Relaxed structures: MoReS3Se

Sheets with different numbers of (001) layers were taken from layered MoReS3Se, stacked as in the bulk. Indices refer to the conventional cell of the ordered crystal (Pm). Each sheet stands free in vacuum, and its atoms and in-plane lattice relaxed.

MoReS3Se (Pm), relaxed in PBE+D3(BJ) (VASP):
{"group": "Pm", "cell": {"a": 5.534, "b": 3.14, "c": 6.363, "beta": 106.4}, "sites": [["Mo", "1a", 0.0194, 0, 0.9959], ["Re", "1b", 0.4747, 0.5, 0.9936], ["S", "1a", 0.5878, 0, 0.7536], ["S", "1b", 0.0776, 0.5, 0.7282], ["S", "1b", 0.2526, 0.5, 0.2624], ["Se", "1a", 0.756, 0, 0.2703]]}

A sheet of MoReS3Se (Pm), 1 layer, relaxed in PBE+D3(BJ) (VASP):
6
Lattice="3.1251 0 0 0 5.5639 0 0 0 16.3099" pbc="T T F"
S 1.563 0.921 6.538
Se 0 3.73 6.505
Mo 0 0.131 8.182
Re 1.563 2.631 8.185
S 0 3.721 9.641
S 1.563 0.922 9.829

A sheet of MoReS3Se (Pm), 2 layers, relaxed in PBE+D3(BJ) (VASP):
12
Lattice="3.1358 0 0 0 5.5447 0 0 0 22.4134" pbc="T T F"
S 1.568 0.924 6.529
Se 0 3.721 6.499
Mo 0 0.137 8.172
Re 1.568 2.632 8.176
S 0 3.711 9.636
S 1.568 0.928 9.816
Se 0 5.498 12.609
S 1.568 2.725 12.662
Mo 0 1.908 14.288
Re 1.568 4.437 14.304
S 0 5.499 15.764
S 1.568 2.709 15.923
